Relaxed structures: Zr2TiSiO8

A uniaxial stress strained Zr2TiSiO8 along [100]. Positive strain is tensile. Indices refer to the conventional cell of the ordered crystal (Cmmm). The atoms and the rest of the lattice relaxed, so that the only stress is the imposed one.

Zr2TiSiO8 (Cmmm), -1% uniaxial strain along [100], relaxed in PBE:
{"group": "Cmmm", "cell": {"a": 6.491, "b": 6.646, "c": 6.171}, "sites": [["O", "4g", 0.2217, 0, 0], ["O", "4h", 0.2041, 0, 0.5], ["O", "8n", 0, 0.3196, 0.2308], ["Si", "2b", 0, 0.5, 0], ["Ti", "2c", 0, 0.5, 0.5], ["Zr", "4k", 0, 0, 0.2443]]}

Zr2TiSiO8 (Cmmm), -2% uniaxial strain along [100], relaxed in PBE:
{"group": "Cmmm", "cell": {"a": 6.426, "b": 6.643, "c": 6.202}, "sites": [["O", "4g", 0.2218, 0, 0], ["O", "4h", 0.2037, 0, 0.5], ["O", "8n", 0, 0.3193, 0.2309], ["Si", "2b", 0, 0.5, 0], ["Ti", "2c", 0, 0.5, 0.5], ["Zr", "4k", 0, 0, 0.2442]]}

Zr2TiSiO8 (Cmmm), -3% uniaxial strain along [100], relaxed in PBE:
{"group": "Cmmm", "cell": {"a": 6.36, "b": 6.641, "c": 6.236}, "sites": [["O", "4g", 0.2217, 0, 0], ["O", "4h", 0.2031, 0, 0.5], ["O", "8n", 0, 0.3191, 0.2311], ["Si", "2b", 0, 0.5, 0], ["Ti", "2c", 0, 0.5, 0.5], ["Zr", "4k", 0, 0, 0.2441]]}

Zr2TiSiO8 (Cmmm), -3% uniaxial strain along [100], other dimensions held, relaxed in PBE:
{"group": "Cmmm", "cell": {"a": 6.36, "b": 6.649, "c": 6.142}, "sites": [["O", "4g", 0.2226, 0, 0], ["O", "4h", 0.2037, 0, 0.5], ["O", "8n", 0, 0.3189, 0.2314], ["Si", "2b", 0, 0.5, 0], ["Ti", "2c", 0, 0.5, 0.5], ["Zr", "4k", 0, 0, 0.2443]]}
